Relaxed structures: Cu6SnGe

In Cu6SnGe, every Sn atom was replaced by Al, Zn or Ga. Each began in the structure of Cu6SnGe, and the atoms and the lattice relaxed within its symmetry.

Cu6SnGe (P-6m2), relaxed in PBEsol (our DFT code):
{"group": "P-6m2", "cell": {"a": 5.361, "c": 4.198}, "sites": [["Cu", "3j", 0.1689, 0.3378, 0], ["Cu", "3k", 0.0192, 0.5096, 0.5], ["Ge", "1b", 0, 0, 0.5], ["Sn", "1e", "2/3", "1/3", 0]]}

Cu6SnGe (P-6m2), relaxed in LDA (VASP):
{"group": "P-6m2", "cell": {"a": 5.311, "c": 4.151}, "sites": [["Cu", "3j", 0.169, 0.3379, 0], ["Cu", "3k", 0.02, 0.51, 0.5], ["Ge", "1b", 0, 0, 0.5], ["Sn", "1e", "2/3", "1/3", 0]]}

Cu6SnGe (P-6m2), relaxed in r2SCAN-L (VASP):
{"group": "P-6m2", "cell": {"a": 5.441, "c": 4.244}, "sites": [["Cu", "3j", 0.1692, 0.3384, 0], ["Cu", "3k", 0.0199, 0.5099, 0.5], ["Ge", "1b", 0, 0, 0.5], ["Sn", "1e", "2/3", "1/3", 0]]}

Cu6SnGe (P-6m2), relaxed in r2SCAN+SOC (our DFT code):
{"group": "P-6m2", "cell": {"a": 5.389, "c": 4.213}, "sites": [["Cu", "3j", 0.1689, 0.3379, 0], ["Cu", "3k", 0.0197, 0.5099, 0.5], ["Ge", "1b", 0, 0, 0.5], ["Sn", "1e", "2/3", "1/3", 0]]}

Cu6SnGe (P-6m2), relaxed in HSE06 (our DFT code):
{"group": "P-6m2", "cell": {"a": 5.443, "c": 4.257}, "sites": [["Cu", "3j", 0.168, 0.336, 0], ["Cu", "3k", 0.0167, 0.5083, 0.5], ["Ge", "1b", 0, 0, 0.5], ["Sn", "1e", "2/3", "1/3", 0]]}

Cu6AlGe (P-6m2), relaxed in PBEsol (our DFT code):
{"group": "P-6m2", "cell": {"a": 5.185, "c": 4.16}, "sites": [["Al", "1e", "2/3", "1/3", 0], ["Cu", "3j", 0.1691, 0.3382, 0], ["Cu", "3k", 0.0017, 0.5008, 0.5], ["Ge", "1b", 0, 0, 0.5]]}

Cu6AlGe (P-6m2), relaxed in LDA (VASP):
{"group": "P-6m2", "cell": {"a": 5.135, "c": 4.118}, "sites": [["Al", "1e", "2/3", "1/3", 0], ["Cu", "3j", 0.1693, 0.3385, 0], ["Cu", "3k", 0.002, 0.501, 0.5], ["Ge", "1b", 0, 0, 0.5]]}

Cu6AlGe (P-6m2), relaxed in r2SCAN+SOC (our DFT code):
{"group": "P-6m2", "cell": {"a": 5.202, "c": 4.174}, "sites": [["Al", "1e", "2/3", "1/3", 0], ["Cu", "3j", 0.169, 0.338, 0], ["Cu", "3k", 0.0013, 0.5006, 0.5], ["Ge", "1b", 0, 0, 0.5]]}

Cu6AlGe (P-6m2), relaxed in HSE06 (our DFT code):
{"group": "P-6m2", "cell": {"a": 5.249, "c": 4.23}, "sites": [["Al", "1e", "2/3", "1/3", 0], ["Cu", "3j", 0.1688, 0.3376, 0], ["Cu", "3k", 0.0003, 0.5001, 0.5], ["Ge", "1b", 0, 0, 0.5]]}

Cu6ZnGe (P-6m2), relaxed in r2SCAN (our DFT code):
{"group": "P-6m2", "cell": {"a": 5.165, "c": 4.189}, "sites": [["Cu", "3j", 0.1685, 0.337, 0], ["Cu", "3k", 0.0014, 0.5007, 0.5], ["Ge", "1b", 0, 0, 0.5], ["Zn", "1e", "2/3", "1/3", 0]]}

Cu6ZnGe (P-6m2), relaxed in LDA (VASP):
{"group": "P-6m2", "cell": {"a": 5.092, "c": 4.131}, "sites": [["Cu", "3j", 0.1686, 0.3372, 0], ["Cu", "3k", 0.0015, 0.5007, 0.5], ["Ge", "1b", 0, 0, 0.5], ["Zn", "1e", "2/3", "1/3", 0]]}

Cu6ZnGe (P-6m2), relaxed in r2SCAN+SOC (our DFT code):
{"group": "P-6m2", "cell": {"a": 5.165, "c": 4.19}, "sites": [["Cu", "3j", 0.1685, 0.337, 0], ["Cu", "3k", 0.0014, 0.5007, 0.5], ["Ge", "1b", 0, 0, 0.5], ["Zn", "1e", "2/3", "1/3", 0]]}

Cu6ZnGe (P-6m2), relaxed in HSE06 (our DFT code):
{"group": "P-6m2", "cell": {"a": 5.26, "c": 4.198}, "sites": [["Cu", "3j", 0.1675, 0.3349, 0], ["Cu", "3k", 0.0019, 0.501, 0.5], ["Ge", "1b", 0, 0, 0.5], ["Zn", "1e", "2/3", "1/3", 0]]}

Cu6GaGe (P-6m2), relaxed in PBEsol (our DFT code):
{"group": "P-6m2", "cell": {"a": 5.189, "c": 4.158}, "sites": [["Cu", "3j", 0.1689, 0.3378, 0], ["Cu", "3k", 0.003, 0.5015, 0.5], ["Ga", "1e", "2/3", "1/3", 0], ["Ge", "1b", 0, 0, 0.5]]}

Cu6GaGe (P-6m2), relaxed in LDA (VASP):
{"group": "P-6m2", "cell": {"a": 5.136, "c": 4.114}, "sites": [["Cu", "3j", 0.169, 0.3381, 0], ["Cu", "3k", 0.003, 0.5015, 0.5], ["Ga", "1e", "2/3", "1/3", 0], ["Ge", "1b", 0, 0, 0.5]]}

Cu6GaGe (P-6m2), relaxed in r2SCAN-L (VASP):
{"group": "P-6m2", "cell": {"a": 5.253, "c": 4.194}, "sites": [["Cu", "3j", 0.1695, 0.3389, 0], ["Cu", "3k", 0.0027, 0.5014, 0.5], ["Ga", "1e", "2/3", "1/3", 0], ["Ge", "1b", 0, 0, 0.5]]}

Cu6GaGe (P-6m2), relaxed in r2SCAN+SOC (our DFT code):
{"group": "P-6m2", "cell": {"a": 5.209, "c": 4.174}, "sites": [["Cu", "3j", 0.1689, 0.3378, 0], ["Cu", "3k", 0.0029, 0.5015, 0.5], ["Ga", "1e", "2/3", "1/3", 0], ["Ge", "1b", 0, 0, 0.5]]}

Cu6GaGe (P-6m2), relaxed in HSE06 (our DFT code):
{"group": "P-6m2", "cell": {"a": 5.256, "c": 4.236}, "sites": [["Cu", "3j", 0.1683, 0.3366, 0], ["Cu", "3k", 0.002, 0.501, 0.5], ["Ga", "1e", "2/3", "1/3", 0], ["Ge", "1b", 0, 0, 0.5]]}

Cu6GaGe (P-6m2), held on the lattice of Cu6SnGe, relaxed in r2SCAN (our DFT code):
{"group": "P-6m2", "cell": {"a": 5.389, "c": 4.213}, "sites": [["Cu", "3j", 0.1697, 0.3394, 0], ["Cu", "3k", 0.0038, 0.5019, 0.5], ["Ga", "1e", "2/3", "1/3", 0], ["Ge", "1b", 0, 0, 0.5]]}

Cu6GaGe (P-6m2), held on the lattice of Cu6SnGe, relaxed in PBEsol (our DFT code):
{"group": "P-6m2", "cell": {"a": 5.361, "c": 4.198}, "sites": [["Cu", "3j", 0.1696, 0.3392, 0], ["Cu", "3k", 0.0039, 0.502, 0.5], ["Ga", "1e", "2/3", "1/3", 0], ["Ge", "1b", 0, 0, 0.5]]}

Cu6GaGe (P-6m2), held on the lattice of Cu6SnGe, relaxed in LDA (VASP):
{"group": "P-6m2", "cell": {"a": 5.311, "c": 4.151}, "sites": [["Cu", "3j", 0.1698, 0.3396, 0], ["Cu", "3k", 0.0039, 0.502, 0.5], ["Ga", "1e", "2/3", "1/3", 0], ["Ge", "1b", 0, 0, 0.5]]}

Cu6GaGe (P-6m2), held on the lattice of Cu6SnGe, relaxed in r2SCAN+SOC (our DFT code):
{"group": "P-6m2", "cell": {"a": 5.389, "c": 4.213}, "sites": [["Cu", "3j", 0.1697, 0.3394, 0], ["Cu", "3k", 0.0037, 0.5019, 0.5], ["Ga", "1e", "2/3", "1/3", 0], ["Ge", "1b", 0, 0, 0.5]]}

Cu6GaGe (P-6m2), held on the lattice of Cu6SnGe, relaxed in HSE06 (our DFT code):
{"group": "P-6m2", "cell": {"a": 5.444, "c": 4.257}, "sites": [["Cu", "3j", 0.1688, 0.3376, 0], ["Cu", "3k", 0.0026, 0.5013, 0.5], ["Ga", "1e", "2/3", "1/3", 0], ["Ge", "1b", 0, 0, 0.5]]}
